Relaxed structures: K3La3S3Te2Se

In K3La3S3Te2Se, every K atom was replaced by Na, Rb, Ag or Cs. Each began in the structure of K3La3S3Te2Se, and the atoms and the lattice relaxed within its symmetry.

K3La3S3Te2Se (Cm), relaxed in PBEsol+D3(BJ) (VASP):
{"group": "Cm", "cell": {"a": 7.503, "b": 12.991, "c": 7.82, "beta": 108.66}, "sites": [["K", "2a", 0.3536, 0, 0.008], ["K", "4b", 0.3284, 0.3419, 0.0094], ["La", "2a", 0.3183, 0.5, 0.4753], ["La", "4b", 0.3262, 0.1635, 0.4696], ["S", "2a", 0.0901, 0, 0.2831], ["S", "4b", 0.096, 0.332, 0.2826], ["Se", "2a", 0.0645, 0.5, 0.6975], ["Te", "4b", 0.0764, 0.1674, 0.7272]]}

K3La3S3Te2Se (Cm), relaxed in BEEF-vdW (VASP):
{"group": "Cm", "cell": {"a": 7.748, "b": 13.416, "c": 8.201, "beta": 108.35}, "sites": [["K", "2a", 0.3155, 0, 0.9925], ["K", "4b", 0.337, 0.3406, 0.99], ["La", "2a", 0.3488, 0.5, 0.5241], ["La", "4b", 0.3396, 0.1631, 0.5291], ["S", "2a", 0.0741, 0.5, 0.711], ["S", "4b", 0.0688, 0.1675, 0.7112], ["Se", "2a", 0.1042, 0, 0.3093], ["Te", "4b", 0.0931, 0.3327, 0.2806]]}

K3La3S3Te2Se (Cm), relaxed in r2SCAN+SOC (our DFT code):
{"group": "Cm", "cell": {"a": 7.702, "b": 13.336, "c": 8.101, "beta": 108.48}, "sites": [["K", "2a", 0.3517, 0, 0.0062], ["K", "4b", 0.3292, 0.3409, 0.009], ["La", "2a", 0.3182, 0.5, 0.4767], ["La", "4b", 0.327, 0.1632, 0.4713], ["S", "2a", 0.0916, 0, 0.2874], ["S", "4b", 0.0974, 0.3325, 0.2871], ["Se", "2a", 0.0626, 0.5, 0.6919], ["Te", "4b", 0.0746, 0.1674, 0.7224]]}

K3La3S3Te2Se (Cm), relaxed in HISS (our DFT code):
{"group": "Cm", "cell": {"a": 7.679, "b": 13.296, "c": 8.121, "beta": 108.38}, "sites": [["K", "2a", 0.3152, 0, 0.9948], ["K", "4b", 0.3375, 0.3408, 0.9914], ["La", "2a", 0.3484, 0.5, 0.5229], ["La", "4b", 0.3397, 0.1632, 0.5287], ["S", "2a", 0.0751, 0.5, 0.7111], ["S", "4b", 0.0686, 0.1674, 0.7114], ["Se", "2a", 0.1047, 0, 0.3095], ["Te", "4b", 0.0923, 0.3325, 0.2785]]}

K3La3S3Te2Se (Cm), relaxed in HSE06 (VASP):
{"group": "Cm", "cell": {"a": 7.68, "b": 13.295, "c": 8.137, "beta": 108.35}, "sites": [["K", "2a", 0.3157, 0, 0.9951], ["K", "4b", 0.3374, 0.3406, 0.9919], ["La", "2a", 0.3486, 0.5, 0.5231], ["La", "4b", 0.3395, 0.1631, 0.5285], ["S", "2a", 0.0747, 0.5, 0.7102], ["S", "4b", 0.0684, 0.1674, 0.7105], ["Se", "2a", 0.1048, 0, 0.3099], ["Te", "4b", 0.0925, 0.3326, 0.2791]]}

Na3La3S3Te2Se (Cm), relaxed in PBEsol (our DFT code):
{"group": "Cm", "cell": {"a": 7.525, "b": 13.027, "c": 7.304, "beta": 110.15}, "sites": [["La", "2a", 0.3206, 0.5, 0.4798], ["La", "4b", 0.3238, 0.1641, 0.4644], ["Na", "2a", 0.3588, 0, 0.0004], ["Na", "4b", 0.3239, 0.3459, 0.0053], ["S", "2a", 0.0804, 0, 0.267], ["S", "4b", 0.0923, 0.3344, 0.2668], ["Se", "2a", 0.0679, 0.5, 0.7155], ["Te", "4b", 0.0864, 0.1689, 0.7528]]}

Na3La3S3Te2Se (Cm), relaxed in BEEF-vdW (VASP):
{"group": "Cm", "cell": {"a": 7.635, "b": 13.205, "c": 7.445, "beta": 110.12}, "sites": [["La", "2a", 0.3461, 0.5, 0.5194], ["La", "4b", 0.3434, 0.1641, 0.5356], ["Na", "2a", 0.3045, 0, 0.9996], ["Na", "4b", 0.3427, 0.346, 0.9943], ["S", "2a", 0.0877, 0.5, 0.7344], ["S", "4b", 0.0754, 0.1652, 0.7346], ["Se", "2a", 0.0979, 0, 0.2824], ["Te", "4b", 0.0801, 0.3312, 0.2468]]}

Na3La3S3Te2Se (Cm), relaxed in r2SCAN+SOC (our DFT code):
{"group": "Cm", "cell": {"a": 7.605, "b": 13.162, "c": 7.407, "beta": 110.1}, "sites": [["La", "2a", 0.3458, 0.5, 0.5192], ["La", "4b", 0.3425, 0.1641, 0.5343], ["Na", "2a", 0.3072, 0, 0.0011], ["Na", "4b", 0.3434, 0.346, 0.9957], ["S", "2a", 0.0869, 0.5, 0.7341], ["S", "4b", 0.0748, 0.1653, 0.7342], ["Se", "2a", 0.098, 0, 0.2828], ["Te", "4b", 0.0801, 0.3312, 0.2465]]}

Na3La3S3Te2Se (Cm), relaxed in HISS (our DFT code):
{"group": "Cm", "cell": {"a": 7.586, "b": 13.127, "c": 7.433, "beta": 109.99}, "sites": [["La", "2a", 0.3456, 0.5, 0.5186], ["La", "4b", 0.3425, 0.1641, 0.5341], ["Na", "2a", 0.3068, 0, 0.0024], ["Na", "4b", 0.3438, 0.3462, 0.9964], ["S", "2a", 0.0867, 0.5, 0.7319], ["S", "4b", 0.074, 0.1652, 0.732], ["Se", "2a", 0.0989, 0, 0.2849], ["Te", "4b", 0.0804, 0.3311, 0.2478]]}

Na3La3S3Te2Se (Cm), relaxed in HSE06 (VASP):
{"group": "Cm", "cell": {"a": 7.581, "b": 13.117, "c": 7.439, "beta": 109.97}, "sites": [["La", "2a", 0.3208, 0.5, 0.481], ["La", "4b", 0.3243, 0.164, 0.4661], ["Na", "2a", 0.3591, 0, 0.997], ["Na", "4b", 0.3232, 0.346, 0.0033], ["S", "2a", 0.0803, 0, 0.2686], ["S", "4b", 0.0926, 0.3347, 0.2685], ["Se", "2a", 0.0679, 0.5, 0.7151], ["Te", "4b", 0.0861, 0.1688, 0.752]]}

Rb3La3S3Te2Se (Cm), relaxed in PBEsol (our DFT code):
{"group": "Cm", "cell": {"a": 7.643, "b": 13.235, "c": 8.307, "beta": 107.87}, "sites": [["La", "2a", 0.3177, 0.5, 0.476], ["La", "4b", 0.3273, 0.1631, 0.4718], ["Rb", "2a", 0.3515, 0, 0.0059], ["Rb", "4b", 0.3289, 0.3409, 0.0082], ["S", "2a", 0.0951, 0, 0.2982], ["S", "4b", 0.101, 0.3319, 0.2979], ["Se", "2a", 0.0598, 0.5, 0.6825], ["Te", "4b", 0.0709, 0.1672, 0.7116]]}

Rb3La3S3Te2Se (Cm), relaxed in BEEF-vdW (VASP):
{"group": "Cm", "cell": {"a": 7.797, "b": 13.501, "c": 8.522, "beta": 107.75}, "sites": [["La", "2a", 0.349, 0.5, 0.5233], ["La", "4b", 0.3391, 0.1629, 0.5282], ["Rb", "2a", 0.3157, 0, 0.9928], ["Rb", "4b", 0.3371, 0.3405, 0.9904], ["S", "2a", 0.0702, 0.5, 0.701], ["S", "4b", 0.0656, 0.1678, 0.7012], ["Se", "2a", 0.1075, 0, 0.3195], ["Te", "4b", 0.0967, 0.3328, 0.2912]]}

Rb3La3S3Te2Se (Cm), relaxed in r2SCAN+SOC (our DFT code):
{"group": "Cm", "cell": {"a": 7.747, "b": 13.414, "c": 8.426, "beta": 107.85}, "sites": [["La", "2a", 0.3178, 0.5, 0.4768], ["La", "4b", 0.3277, 0.163, 0.4726], ["Rb", "2a", 0.352, 0, 0.0063], ["Rb", "4b", 0.3288, 0.341, 0.0086], ["S", "2a", 0.0957, 0, 0.2974], ["S", "4b", 0.1005, 0.3321, 0.2972], ["Se", "2a", 0.0597, 0.5, 0.6817], ["Te", "4b", 0.0707, 0.1671, 0.7113]]}

Rb3La3S3Te2Se (Cm), relaxed in HISS (our DFT code):
{"group": "Cm", "cell": {"a": 7.721, "b": 13.369, "c": 8.419, "beta": 107.81}, "sites": [["La", "2a", 0.3489, 0.5, 0.5231], ["La", "4b", 0.339, 0.163, 0.5274], ["Rb", "2a", 0.3154, 0, 0.9945], ["Rb", "4b", 0.3376, 0.3407, 0.9917], ["S", "2a", 0.0713, 0.5, 0.7021], ["S", "4b", 0.0659, 0.1678, 0.7023], ["Se", "2a", 0.1072, 0, 0.3186], ["Te", "4b", 0.0959, 0.3328, 0.2887]]}

Rb3La3S3Te2Se (Cm), relaxed in HSE06 (VASP):
{"group": "Cm", "cell": {"a": 7.723, "b": 13.372, "c": 8.442, "beta": 107.77}, "sites": [["La", "2a", 0.3491, 0.5, 0.5232], ["La", "4b", 0.3388, 0.1629, 0.5272], ["Rb", "2a", 0.3161, 0, 0.995], ["Rb", "4b", 0.3375, 0.3405, 0.9922], ["S", "2a", 0.0708, 0.5, 0.7009], ["S", "4b", 0.0655, 0.1678, 0.7012], ["Se", "2a", 0.1074, 0, 0.3192], ["Te", "4b", 0.0962, 0.3328, 0.2895]]}

Cs3La3S3Te2Se (Cm), relaxed in PBEsol (our DFT code):
{"group": "Cm", "cell": {"a": 7.673, "b": 13.287, "c": 8.672, "beta": 107.17}, "sites": [["Cs", "2a", 0.3134, 0, 0.9955], ["Cs", "4b", 0.3393, 0.3419, 0.9932], ["La", "2a", 0.3491, 0.5, 0.5237], ["La", "4b", 0.3388, 0.1629, 0.5268], ["S", "2a", 0.0675, 0.5, 0.6913], ["S", "4b", 0.0624, 0.1686, 0.6916], ["Se", "2a", 0.1095, 0, 0.327], ["Te", "4b", 0.0995, 0.333, 0.2987]]}

Cs3La3S3Te2Se (Cm), relaxed in PBEsol+D3(BJ) (VASP):
{"group": "Cm", "cell": {"a": 7.556, "b": 13.085, "c": 8.555, "beta": 107.15}, "sites": [["Cs", "2a", 0.3556, 0, 0.0063], ["Cs", "4b", 0.3264, 0.3429, 0.0072], ["La", "2a", 0.3178, 0.5, 0.4755], ["La", "4b", 0.3276, 0.1632, 0.4729], ["S", "2a", 0.0984, 0, 0.3048], ["S", "4b", 0.1027, 0.3309, 0.3045], ["Se", "2a", 0.0587, 0.5, 0.6768], ["Te", "4b", 0.0683, 0.1668, 0.7044]]}

Cs3La3S3Te2Se (Cm), relaxed in BEEF-vdW (VASP):
{"group": "Cm", "cell": {"a": 7.839, "b": 13.573, "c": 8.905, "beta": 107.06}, "sites": [["Cs", "2a", 0.3513, 0, 0.006], ["Cs", "4b", 0.3291, 0.3407, 0.0085], ["La", "2a", 0.317, 0.5, 0.4768], ["La", "4b", 0.3282, 0.1629, 0.4733], ["S", "2a", 0.1006, 0, 0.3099], ["S", "4b", 0.1043, 0.3317, 0.3096], ["Se", "2a", 0.0561, 0.5, 0.6699], ["Te", "4b", 0.0661, 0.1669, 0.698]]}

Cs3La3S3Te2Se (Cm), relaxed in r2SCAN+SOC (our DFT code):
{"group": "Cm", "cell": {"a": 7.782, "b": 13.476, "c": 8.832, "beta": 107.09}, "sites": [["Cs", "2a", 0.3131, 0, 0.9949], ["Cs", "4b", 0.3392, 0.3419, 0.9926], ["La", "2a", 0.3491, 0.5, 0.5228], ["La", "4b", 0.3384, 0.1628, 0.526], ["S", "2a", 0.0666, 0.5, 0.6913], ["S", "4b", 0.0627, 0.1684, 0.6915], ["Se", "2a", 0.1101, 0, 0.3291], ["Te", "4b", 0.1, 0.3331, 0.3001]]}

Cs3La3S3Te2Se (Cm), relaxed in HISS (our DFT code):
{"group": "Cm", "cell": {"a": 7.76, "b": 13.438, "c": 8.789, "beta": 107.13}, "sites": [["Cs", "2a", 0.3143, 0, 0.9955], ["Cs", "4b", 0.3386, 0.3413, 0.9928], ["La", "2a", 0.3492, 0.5, 0.5229], ["La", "4b", 0.3384, 0.1628, 0.5261], ["S", "2a", 0.0671, 0.5, 0.6916], ["S", "4b", 0.0627, 0.1683, 0.6918], ["Se", "2a", 0.11, 0, 0.3283], ["Te", "4b", 0.0997, 0.333, 0.2995]]}

Cs3La3S3Te2Se (Cm), relaxed in HSE06 (VASP):
{"group": "Cm", "cell": {"a": 7.767, "b": 13.447, "c": 8.816, "beta": 107.09}, "sites": [["Cs", "2a", 0.3514, 0, 0.0038], ["Cs", "4b", 0.3282, 0.341, 0.0067], ["La", "2a", 0.3173, 0.5, 0.4771], ["La", "4b", 0.3284, 0.1627, 0.4741], ["S", "2a", 0.1, 0, 0.3097], ["S", "4b", 0.1044, 0.3317, 0.3095], ["Se", "2a", 0.0564, 0.5, 0.6707], ["Te", "4b", 0.0666, 0.167, 0.6997]]}

Rb3La3S3Te2Se (Cm), held on the lattice of K3La3S3Te2Se, relaxed in r2SCAN (our DFT code):
{"group": "Cm", "cell": {"a": 7.703, "b": 13.338, "c": 8.101, "beta": 108.49}, "sites": [["La", "2a", 0.3179, 0.5, 0.4761], ["La", "4b", 0.3271, 0.1632, 0.4713], ["Rb", "2a", 0.3544, 0, 0.0078], ["Rb", "4b", 0.3277, 0.3422, 0.009], ["S", "2a", 0.0946, 0, 0.2928], ["S", "4b", 0.0987, 0.3315, 0.2924], ["Se", "2a", 0.0618, 0.5, 0.6873], ["Te", "4b", 0.0724, 0.167, 0.7161]]}

Rb3La3S3Te2Se (Cm), held on the lattice of K3La3S3Te2Se, relaxed in PBEsol (our DFT code):
{"group": "Cm", "cell": {"a": 7.603, "b": 13.164, "c": 8.003, "beta": 108.47}, "sites": [["La", "2a", 0.3177, 0.5, 0.4753], ["La", "4b", 0.3268, 0.1632, 0.4705], ["Rb", "2a", 0.3539, 0, 0.0075], ["Rb", "4b", 0.3279, 0.342, 0.0087], ["S", "2a", 0.0941, 0, 0.2938], ["S", "4b", 0.0994, 0.3314, 0.2933], ["Se", "2a", 0.0617, 0.5, 0.6877], ["Te", "4b", 0.0725, 0.1671, 0.7161]]}

Rb3La3S3Te2Se (Cm), held on the lattice of K3La3S3Te2Se, relaxed in BEEF-vdW (VASP):
{"group": "Cm", "cell": {"a": 7.748, "b": 13.416, "c": 8.2, "beta": 108.35}, "sites": [["La", "2a", 0.3177, 0.5, 0.4756], ["La", "4b", 0.3272, 0.1631, 0.471], ["Rb", "2a", 0.3532, 0, 0.0084], ["Rb", "4b", 0.3285, 0.3416, 0.0098], ["S", "2a", 0.0953, 0, 0.2945], ["S", "4b", 0.0994, 0.3316, 0.2943], ["Se", "2a", 0.0613, 0.5, 0.686], ["Te", "4b", 0.0714, 0.1671, 0.7135]]}

Rb3La3S3Te2Se (Cm), held on the lattice of K3La3S3Te2Se, relaxed in r2SCAN+SOC (our DFT code):
{"group": "Cm", "cell": {"a": 7.702, "b": 13.336, "c": 8.101, "beta": 108.48}, "sites": [["La", "2a", 0.3488, 0.5, 0.5239], ["La", "4b", 0.3396, 0.1632, 0.5287], ["Rb", "2a", 0.3123, 0, 0.9922], ["Rb", "4b", 0.3389, 0.3422, 0.991], ["S", "2a", 0.0721, 0.5, 0.7073], ["S", "4b", 0.068, 0.1685, 0.7076], ["Se", "2a", 0.1049, 0, 0.3127], ["Te", "4b", 0.0943, 0.333, 0.2839]]}

Rb3La3S3Te2Se (Cm), held on the lattice of K3La3S3Te2Se, relaxed in HISS (our DFT code):
{"group": "Cm", "cell": {"a": 7.679, "b": 13.296, "c": 8.121, "beta": 108.38}, "sites": [["La", "2a", 0.3179, 0.5, 0.4764], ["La", "4b", 0.3271, 0.1632, 0.4713], ["Rb", "2a", 0.3537, 0, 0.0071], ["Rb", "4b", 0.328, 0.3419, 0.0087], ["S", "2a", 0.0943, 0, 0.2933], ["S", "4b", 0.0991, 0.3318, 0.293], ["Se", "2a", 0.0614, 0.5, 0.6869], ["Te", "4b", 0.0724, 0.1672, 0.7158]]}

Rb3La3S3Te2Se (Cm), held on the lattice of K3La3S3Te2Se, relaxed in HSE06 (VASP):
{"group": "Cm", "cell": {"a": 7.68, "b": 13.295, "c": 8.137, "beta": 108.35}, "sites": [["La", "2a", 0.3178, 0.5, 0.4763], ["La", "4b", 0.3273, 0.1631, 0.4715], ["Rb", "2a", 0.3531, 0, 0.0067], ["Rb", "4b", 0.3281, 0.3417, 0.0083], ["S", "2a", 0.0946, 0, 0.2944], ["S", "4b", 0.0995, 0.3317, 0.2941], ["Se", "2a", 0.0613, 0.5, 0.6863], ["Te", "4b", 0.0721, 0.1671, 0.715]]}
